Relaxed structures: Ca2InGaN2

In Ca2InGaN2 at 3 GPa, every N atom was replaced by P or As. Each began in the structure of Ca2InGaN2, and the atoms and the lattice relaxed at 3 GPa within its symmetry.

Ca2InGaN2 (P4mm), at 3 GPa, relaxed in LDA (VASP):
{"group": "P4mm", "cell": {"a": 3.496, "c": 7.641}, "sites": [["Ca", "1a", 0, 0, 0.9992], ["Ca", "1b", 0.5, 0.5, 0.2823], ["Ga", "1b", 0.5, 0.5, 0.7386], ["In", "1a", 0, 0, 0.5677], ["N", "1a", 0, 0, 0.2996], ["N", "1b", 0.5, 0.5, 0.9767]]}

Ca2InGaN2 (P4mm), at 3 GPa, relaxed in r2SCAN-L (VASP):
{"group": "P4mm", "cell": {"a": 3.565, "c": 7.773}, "sites": [["Ca", "1a", 0, 0, 0.9983], ["Ca", "1b", 0.5, 0.5, 0.2822], ["Ga", "1b", 0.5, 0.5, 0.7398], ["In", "1a", 0, 0, 0.5674], ["N", "1a", 0, 0, 0.3], ["N", "1b", 0.5, 0.5, 0.9763]]}

Ca2InGaN2 (P4mm), at 3 GPa, relaxed in HISS (our DFT code):
{"group": "P4mm", "cell": {"a": 3.543, "c": 7.821}, "sites": [["Ca", "1a", 0, 0, 0.0016], ["Ca", "1b", 0.5, 0.5, 0.2796], ["Ga", "1b", 0.5, 0.5, 0.7418], ["In", "1a", 0, 0, 0.5642], ["N", "1a", 0, 0, 0.3034], ["N", "1b", 0.5, 0.5, 0.9735]]}

Ca2InGaP2 (P4mm), at 3 GPa, relaxed in r2SCAN (our DFT code):
{"group": "P4mm", "cell": {"a": 4.01, "c": 8.629}, "sites": [["Ca", "1a", 0, 0, 0.9807], ["Ca", "1b", 0.5, 0.5, 0.3047], ["Ga", "1b", 0.5, 0.5, 0.7093], ["In", "1a", 0, 0, 0.592], ["P", "1a", 0, 0, 0.3087], ["P", "1b", 0.5, 0.5, 0.9687]]}

Ca2InGaP2 (P4mm), at 3 GPa, relaxed in PBEsol (our DFT code):
{"group": "P4mm", "cell": {"a": 3.958, "c": 8.523}, "sites": [["Ca", "1a", 0, 0, 0.9783], ["Ca", "1b", 0.5, 0.5, 0.3073], ["Ga", "1b", 0.5, 0.5, 0.7082], ["In", "1a", 0, 0, 0.5926], ["P", "1a", 0, 0, 0.3054], ["P", "1b", 0.5, 0.5, 0.9722]]}

Ca2InGaP2 (P4mm), at 3 GPa, relaxed in r2SCAN+SOC (our DFT code):
{"group": "P4mm", "cell": {"a": 4.01, "c": 8.624}, "sites": [["Ca", "1a", 0, 0, 0.9806], ["Ca", "1b", 0.5, 0.5, 0.3047], ["Ga", "1b", 0.5, 0.5, 0.7092], ["In", "1a", 0, 0, 0.5921], ["P", "1a", 0, 0, 0.3088], ["P", "1b", 0.5, 0.5, 0.9687]]}

Ca2InGaP2 (P4mm), at 3 GPa, relaxed in HSE06 (our DFT code):
{"group": "P4mm", "cell": {"a": 4.008, "c": 8.685}, "sites": [["Ca", "1a", 0, 0, 0.9818], ["Ca", "1b", 0.5, 0.5, 0.3034], ["Ga", "1b", 0.5, 0.5, 0.7129], ["In", "1a", 0, 0, 0.5877], ["P", "1a", 0, 0, 0.308], ["P", "1b", 0.5, 0.5, 0.9702]]}

Ca2InGaP2 (P4mm), at 3 GPa, relaxed in HISS (our DFT code):
{"group": "P4mm", "cell": {"a": 4.005, "c": 8.71}, "sites": [["Ca", "1a", 0, 0, 0.9835], ["Ca", "1b", 0.5, 0.5, 0.3016], ["Ga", "1b", 0.5, 0.5, 0.7142], ["In", "1a", 0, 0, 0.5866], ["P", "1a", 0, 0, 0.3097], ["P", "1b", 0.5, 0.5, 0.9685]]}

Ca2InGaP2 (P4mm), at 3 GPa, relaxed in LDA (SIESTA):
{"group": "P4mm", "cell": {"a": 3.924, "c": 8.417}, "sites": [["Ca", "1a", 0, 0, 0.9765], ["Ca", "1b", 0.5, 0.5, 0.3095], ["Ga", "1b", 0.5, 0.5, 0.7062], ["In", "1a", 0, 0, 0.5945], ["P", "1a", 0, 0, 0.3035], ["P", "1b", 0.5, 0.5, 0.9738]]}

Ca2InGaAs2 (P4mm), at 3 GPa, relaxed in r2SCAN (our DFT code):
{"group": "P4mm", "cell": {"a": 4.088, "c": 8.762}, "sites": [["As", "1a", 0, 0, 0.3069], ["As", "1b", 0.5, 0.5, 0.9706], ["Ca", "1a", 0, 0, 0.9768], ["Ca", "1b", 0.5, 0.5, 0.3098], ["Ga", "1b", 0.5, 0.5, 0.7037], ["In", "1a", 0, 0, 0.5963]]}

Ca2InGaAs2 (P4mm), at 3 GPa, relaxed in PBEsol (our DFT code):
{"group": "P4mm", "cell": {"a": 4.037, "c": 8.637}, "sites": [["As", "1a", 0, 0, 0.3022], ["As", "1b", 0.5, 0.5, 0.9755], ["Ca", "1a", 0, 0, 0.9727], ["Ca", "1b", 0.5, 0.5, 0.3144], ["Ga", "1b", 0.5, 0.5, 0.7028], ["In", "1a", 0, 0, 0.5965]]}

Ca2InGaAs2 (P4mm), at 3 GPa, relaxed in LDA (VASP):
{"group": "P4mm", "cell": {"a": 3.995, "c": 8.52}, "sites": [["As", "1a", 0, 0, 0.3013], ["As", "1b", 0.5, 0.5, 0.9764], ["Ca", "1a", 0, 0, 0.9718], ["Ca", "1b", 0.5, 0.5, 0.3155], ["Ga", "1b", 0.5, 0.5, 0.7013], ["In", "1a", 0, 0, 0.5978]]}

Ca2InGaAs2 (P4mm), at 3 GPa, relaxed in r2SCAN+SOC (our DFT code):
{"group": "P4mm", "cell": {"a": 4.089, "c": 8.755}, "sites": [["As", "1a", 0, 0, 0.3069], ["As", "1b", 0.5, 0.5, 0.9706], ["Ca", "1a", 0, 0, 0.9767], ["Ca", "1b", 0.5, 0.5, 0.3099], ["Ga", "1b", 0.5, 0.5, 0.7037], ["In", "1a", 0, 0, 0.5963]]}

Ca2InGaAs2 (P4mm), at 3 GPa, relaxed in r2SCAN-L (VASP):
{"group": "P4mm", "cell": {"a": 4.084, "c": 8.754}, "sites": [["As", "1a", 0, 0, 0.3058], ["As", "1b", 0.5, 0.5, 0.9717], ["Ca", "1a", 0, 0, 0.9766], ["Ca", "1b", 0.5, 0.5, 0.3098], ["Ga", "1b", 0.5, 0.5, 0.7033], ["In", "1a", 0, 0, 0.5969]]}

Ca2InGaAs2 (P4mm), at 3 GPa, relaxed in HSE06 (our DFT code):
{"group": "P4mm", "cell": {"a": 4.097, "c": 8.802}, "sites": [["As", "1a", 0, 0, 0.306], ["As", "1b", 0.5, 0.5, 0.9721], ["Ca", "1a", 0, 0, 0.9769], ["Ca", "1b", 0.5, 0.5, 0.3097], ["Ga", "1b", 0.5, 0.5, 0.707], ["In", "1a", 0, 0, 0.5924]]}

Ca2InGaAs2 (P4mm), at 3 GPa, relaxed in HISS (our DFT code):
{"group": "P4mm", "cell": {"a": 4.093, "c": 8.83}, "sites": [["As", "1a", 0, 0, 0.308], ["As", "1b", 0.5, 0.5, 0.9702], ["Ca", "1a", 0, 0, 0.979], ["Ca", "1b", 0.5, 0.5, 0.3073], ["Ga", "1b", 0.5, 0.5, 0.7085], ["In", "1a", 0, 0, 0.5911]]}
